Relaxed structures: WMoO6

In a sheet of WMoO6, every Mo atom was replaced by S, Cr or Re. Each began in the structure of WMoO6, and the atoms and the in-plane lattice relaxed within its symmetry.

A sheet of WSO6, unstable to distortion according to a learned potential, relaxed in PBEsol:
8
Lattice="3.9369 0 0 0 3.1059 0 0 0 18.9588" pbc="T T F"
O 3.369 1.553 5.632
O 1.038 0 6.909
S 0.081 1.553 6.903
O 3.391 1.553 8.188
O 1.595 1.553 10.914
O 3.676 0 11.766
W 1.9 0 11.888
O 1.684 0 13.577

A sheet of WReO6, relaxed in PBEsol (doubtful):
8
Lattice="3.7497 0 0 0 3.7255 0 0 0 19.3788" pbc="T T F"
O 1.055 1.863 6.595
Re 1.055 1.863 8.278
O 2.93 1.863 8.42
O 1.055 0 8.717
O 1.055 1.863 10.55
O 2.93 0 10.876
W 1.055 0 11.165
O 1.055 0 12.851
